Relaxed structures: W5GeSi9

Biaxial strain was applied to W5GeSi9 in the (001) plane. Positive strain is tensile. Indices refer to the conventional cell of the ordered crystal (Fmm2). On the tetragonal axes of the simpler crystal in which Si and Ge aren't told apart, (001) is of the type {001}. The atoms and the rest of the lattice relaxed, so that the only stress is the imposed one.

W5GeSi9 (Fmm2), -1% biaxial strain in the (001) plane, relaxed in PBE (VASP):
{"group": "Fmm2", "cell": {"a": 4.541, "b": 22.699, "c": 7.934}, "sites": [["Ge", "4a", 0, 0, 0.532], ["Si", "4a", 0, 0, 0.864], ["Si", "8c", 0, 0.1002, 0.035], ["Si", "8c", 0, 0.1015, 0.3642], ["Si", "8c", 0, 0.2002, 0.8661], ["Si", "8c", 0, 0.2002, 0.5352], ["W", "4a", 0, 0, 0.1989], ["W", "8c", 0, 0.1011, 0.7019], ["W", "8c", 0, 0.2003, 0.2002]]}

W5GeSi9 (Fmm2), -2% biaxial strain in the (001) plane, relaxed in PBE (VASP):
{"group": "Fmm2", "cell": {"a": 4.495, "b": 22.47, "c": 7.969}, "sites": [["Ge", "4a", 0, 0, 0.4685], ["Si", "4a", 0, 0, 0.1358], ["Si", "8c", 0, 0.1002, 0.9653], ["Si", "8c", 0, 0.1015, 0.6355], ["Si", "8c", 0, 0.2002, 0.4652], ["Si", "8c", 0, 0.2002, 0.1336], ["W", "4a", 0, 0, 0.8011], ["W", "8c", 0, 0.1011, 0.2979], ["W", "8c", 0, 0.2003, 0.7998]]}

W5GeSi9 (Fmm2), -3% biaxial strain in the (001) plane, relaxed in PBE (VASP):
{"group": "Fmm2", "cell": {"a": 4.449, "b": 22.24, "c": 8.008}, "sites": [["Ge", "4a", 0, 0, 0.5311], ["Si", "4a", 0, 0, 0.8644], ["Si", "8c", 0, 0.1002, 0.0343], ["Si", "8c", 0, 0.1015, 0.3648], ["Si", "8c", 0, 0.2002, 0.5344], ["Si", "8c", 0, 0.2002, 0.8668], ["W", "4a", 0, 0, 0.199], ["W", "8c", 0, 0.101, 0.7023], ["W", "8c", 0, 0.2003, 0.2001]]}

W5GeSi9 (Fmm2), -3% biaxial strain in the (001) plane, other dimensions held, relaxed in PBE (VASP):
{"group": "Fmm2", "cell": {"a": 4.449, "b": 22.24, "c": 7.904}, "sites": [["Ge", "4a", 0, 0, 0.5311], ["Si", "4a", 0, 0, 0.8648], ["Si", "8c", 0, 0.1002, 0.0341], ["Si", "8c", 0, 0.1015, 0.3651], ["Si", "8c", 0, 0.2002, 0.5342], ["Si", "8c", 0, 0.2002, 0.867], ["W", "4a", 0, 0, 0.199], ["W", "8c", 0, 0.101, 0.702], ["W", "8c", 0, 0.2003, 0.2001]]}
